Relaxed structures: VCoGe

One point defect at a time was put into VCoGe: Ge-on-V antisite; V-on-Co antisite. The perfect cell has 24 atoms. Its lattice was held, and the atoms relaxed.

A neutral Ge-on-V antisite in VCoGe (F-43m), 24-atom cell, spin-polarized, relaxed in r2SCAN:
{"group": "F-43m", "cell": {"a": 10.937}, "sites": [["Co", "16e", 0.1252, 0.1252, 0.6252], ["Co", "16e", 0.1264, 0.1264, 0.1264], ["Ge", "4a", 0, 0, 0], ["Ge", "4c", 0.25, 0.25, 0.25], ["Ge", "4d", 0.25, 0.25, 0.75], ["Ge", "24f", 0, 0, 0.2521], ["V", "4b", 0, 0, 0.5], ["V", "24g", 0, 0.25, 0.25]]}

A neutral Ge-on-V antisite in VCoGe (F-43m), 24-atom cell, spin-polarized, relaxed in PBEsol:
{"group": "F-43m", "cell": {"a": 10.895}, "sites": [["Co", "16e", 0.1252, 0.1252, 0.6252], ["Co", "16e", 0.1264, 0.1264, 0.1264], ["Ge", "4a", 0, 0, 0], ["Ge", "4c", 0.25, 0.25, 0.25], ["Ge", "4d", 0.25, 0.25, 0.75], ["Ge", "24f", 0, 0, 0.2524], ["V", "4b", 0, 0, 0.5], ["V", "24g", 0.0002, 0.25, 0.25]]}

A neutral Ge-on-V antisite in VCoGe (F-43m), 24-atom cell, spin-polarized, relaxed in r2SCAN+rVV10:
{"group": "F-43m", "cell": {"a": 10.91}, "sites": [["Co", "16e", 0.1252, 0.1252, 0.6252], ["Co", "16e", 0.1264, 0.1264, 0.1264], ["Ge", "4a", 0, 0, 0], ["Ge", "4c", 0.25, 0.25, 0.25], ["Ge", "4d", 0.25, 0.25, 0.75], ["Ge", "24f", 0, 0, 0.252], ["V", "4b", 0, 0, 0.5], ["V", "24g", 0, 0.25, 0.25]]}

A neutral V-on-Co antisite in VCoGe (F-43m), 24-atom cell, relaxed in r2SCAN:
{"group": "F-43m", "cell": {"a": 10.937}, "sites": [["Co", "4c", 0.25, 0.25, 0.25], ["Co", "24f", 0, 0, 0.2508], ["Ge", "16e", 0.1243, 0.1243, 0.8757], ["Ge", "16e", 0.1272, 0.1272, 0.3728], ["V", "4d", 0.25, 0.25, 0.75], ["V", "16e", 0.1182, 0.1182, 0.6182], ["V", "16e", 0.124, 0.124, 0.124]]}

A neutral V-on-Co antisite in VCoGe (F-43m), 24-atom cell, relaxed in PBEsol:
{"group": "F-43m", "cell": {"a": 10.895}, "sites": [["Co", "4c", 0.25, 0.25, 0.25], ["Co", "24f", 0, 0, 0.2508], ["Ge", "16e", 0.1243, 0.1243, 0.8757], ["Ge", "16e", 0.1269, 0.1269, 0.3731], ["V", "4d", 0.25, 0.25, 0.75], ["V", "16e", 0.1194, 0.1194, 0.6194], ["V", "16e", 0.1241, 0.1241, 0.1241]]}

A neutral V-on-Co antisite in VCoGe (F-43m), 24-atom cell, relaxed in r2SCAN+rVV10:
{"group": "F-43m", "cell": {"a": 10.91}, "sites": [["Co", "4c", 0.25, 0.25, 0.25], ["Co", "24f", 0, 0, 0.2508], ["Ge", "16e", 0.1243, 0.1243, 0.8757], ["Ge", "16e", 0.1272, 0.1272, 0.3728], ["V", "4d", 0.25, 0.25, 0.75], ["V", "16e", 0.1182, 0.1182, 0.6182], ["V", "16e", 0.124, 0.124, 0.124]]}
